Relaxed structures: Pd5NiGe3

In Pd5NiGe3, every Ni atom was replaced by Co or Ru. Each began in the structure of Pd5NiGe3, and the atoms and the lattice relaxed within its symmetry.

Pd5NiGe3 (Amm2), relaxed in WC (SIESTA):
{"group": "Amm2", "cell": {"a": 3.422, "b": 11.542, "c": 6.586}, "sites": [["Ge", "2b", 0.5, 0, 0.9858], ["Ge", "4d", 0, 0.1627, 0.5069], ["Ni", "2a", 0, 0, 0.7345], ["Pd", "2b", 0.5, 0, 0.4038], ["Pd", "4d", 0, 0.133, 0.1342], ["Pd", "4e", 0.5, 0.1923, 0.7968]]}

Pd5CoGe3 (Amm2), relaxed in PBEsol (GPAW):
{"group": "Amm2", "cell": {"a": 3.568, "b": 11.291, "c": 6.373}, "sites": [["Co", "2a", 0, 0, 0.7406], ["Ge", "2b", 0.5, 0, 0.9798], ["Ge", "4d", 0, 0.1606, 0.5114], ["Pd", "2b", 0.5, 0, 0.4032], ["Pd", "4d", 0, 0.1307, 0.1308], ["Pd", "4e", 0.5, 0.1974, 0.796]]}

Pd5CoGe3 (Amm2), relaxed in WC (SIESTA):
{"group": "Amm2", "cell": {"a": 3.552, "b": 11.39, "c": 6.438}, "sites": [["Co", "2a", 0, 0, 0.7393], ["Ge", "2b", 0.5, 0, 0.9777], ["Ge", "4d", 0, 0.1606, 0.5115], ["Pd", "2b", 0.5, 0, 0.4026], ["Pd", "4d", 0, 0.1306, 0.1306], ["Pd", "4e", 0.5, 0.1988, 0.7981]]}

Pd5RuGe3 (Amm2), relaxed in PBEsol (GPAW):
{"group": "Amm2", "cell": {"a": 3.597, "b": 11.341, "c": 6.508}, "sites": [["Ge", "2b", 0.5, 0, 0.9893], ["Ge", "4d", 0, 0.1641, 0.5062], ["Pd", "2b", 0.5, 0, 0.3899], ["Pd", "4d", 0, 0.1318, 0.1317], ["Pd", "4e", 0.5, 0.2022, 0.8034], ["Ru", "2a", 0, 0, 0.7382]]}

Pd5RuGe3 (Amm2), relaxed in WC (SIESTA):
{"group": "Amm2", "cell": {"a": 3.558, "b": 11.456, "c": 6.605}, "sites": [["Ge", "2b", 0.5, 0, 0.9899], ["Ge", "4d", 0, 0.1639, 0.5056], ["Pd", "2b", 0.5, 0, 0.3891], ["Pd", "4d", 0, 0.1322, 0.1324], ["Pd", "4e", 0.5, 0.2022, 0.8042], ["Ru", "2a", 0, 0, 0.7366]]}
